Tetragonal La2RuScO6 from first principles

La2RuScO6 was derived from La2RuAlO6 (I4/m; itself made from LaAlO3 by substitution) by replacing Al by Sc.

Method
We optimised the atoms and lattice with plane-wave PBEsol in VASP, keeping the symmetry. For comparison we relaxed it with the machine-learned potential MACE-MPA-0 and r2SCAN (VASP).

Computing times, on virtual CPUs of a shared server
Method | k-points | One run
PBEsol (VASP) | 7×7×7 | 3.5 min on 4 CPUs
r2SCAN (VASP) | 7×7×7 | 2.7 min on 12 CPUs
MACE-MPA-0 | n/a | under 1 s on 1 CPU
One run is the wall time to compute the 10-atom cell from scratch, at fixed geometry with those k-points, plus any analysis of its bands, orbitals and charges, which differs between methods.

A machine-learned potential finds that this structure, once disturbed, distorts and gains at least 42 meV per atom. The density of states is a broadened average over interpolated bands, and can be 20% or more from the value at the Fermi level itself. PBEsol often misses the gap of magnetic compounds like this one. The spins were started parallel, and another order may lie lower.

Structure
The crystal is tetragonal (I4/m). Its primitive cell in JSON:
{"lattice_angstrom": [[2.7784, -2.7784, 4.032], [-2.7784, 2.7784, 4.032], [-2.7784, -2.7784, -4.032]], "species": ["O", "O", "O", "O", "O", "O", "Sc", "Ru", "La", "La"], "fractional": [[0.8133, 0.3191, 0.1324], [0.1867, 0.6809, 0.8676], [0.3191, 0.1867, 0.5059], [0.6809, 0.8133, 0.4941], [0.7489, 0.7489, 0.0], [0.2511, 0.2511, 0.0], [0.0, 0.0, 0.0], [0.5, 0.5, 0.0], [0.75, 0.25, 0.5], [0.25, 0.75, 0.5]]}

Properties
Method | Formation energy (eV/atom) | Spin moment per atom (μB) | Volume per atom (Å³) | Density of states at E_F (states/eV per atom)
PBEsol | −2.902 | 0.10 | 12.45 | 0.43
MACE-MPA-0 | −2.936 | n/a | 12.98 | n/a
r2SCAN | n/a | 0.10 | 12.78 | 0.13

It has no band gap in PBEsol, and the states at the Fermi level are mainly Ru d and O p.

Stability
At 0 K, MACE-MPA-0 finds it unstable, with imaginary vibration at the zone centre (down to 125i cm⁻¹).